Hf2CrCN2 (I4/mmm)

Hf2CrCN2 was modelled from Hf2TiCN2 (I4/mmm; itself made from HfN by substitution) by replacing Ti by Cr.

How was it computed?
PBEsol: plane-wave DFT (VASP), gave the structure
MACE-MPA-0: machine-learned potential, relaxed for itself

Computing times, on virtual CPUs of a shared server
Method | k-points | One run
PBEsol (VASP) | 12×12×12 | 4.6 min on 2 CPUs
MACE-MPA-0 | n/a | under 1 s on 1 CPU
One run is the wall time to compute the 6-atom cell from scratch, at fixed geometry with those k-points, plus any analysis of its bands, orbitals and charges, which differs between methods.

The formation energy's elemental references include diamond-cubic C. The plasma energy is the unscreened one, from the bands' slopes on the Fermi surface, which was sampled on a fine grid of its own, and not on the k-mesh. It is not the plasmon's energy, which is shifted by transitions between bands. Among metals that have been measured, Drude fits to optical data mostly come within 10% of such values for simple and noble metals. They are up to about 40% lower for transition metals and their compounds, and lower still for strongly correlated ones. The mean over directions is a root mean square, and can be far from the value in any one direction: here the values in the basal plane and along c differ by a factor of up to 2.0. Spin-orbit coupling can matter with Hf: in tests on metals with 5d elements, it lowered the plasma energy by 5% typically and 17% at most. Bulk Hf2CrCN2 was computed with parallel spins. At its relaxed geometry under PBEsol, the lower of two antiparallel starts ends about 145 meV per magnetic atom lower, so the moment, gap and stability given are not the ground state's.

What does the calculation predict?
Method | Formation energy (eV/atom) | Spin moment per atom (μB) | Volume per atom (Å³) | Drude plasma energy (mean over directions), in eV
PBEsol | −1.219 | 0.36 | 10.78 | 5.45
MACE-MPA-0 | −1.200 | n/a | 10.76 | n/a

It has no band gap in PBEsol, and the states at the Fermi level are mainly Cr d and Hf d.

What is known of its stability?
At 0 K, MACE-MPA-0 finds no imaginary vibration in a supercell of 24 atoms.

Where are the atoms?
The crystal is tetragonal (I4/mmm). Its primitive cell in extended XYZ format, in Å:
6
Lattice="0 -3.1035 0 -3.1035 0 0 1.5517 -1.5517 -6.7179" pbc="T T T"
C -1.552 -1.552 0
N 0 -3.103 -2.214
N -1.552 -1.552 -4.504
Cr 0 0 0
Hf 0 -3.103 -4.596
Hf -1.552 -1.552 -2.122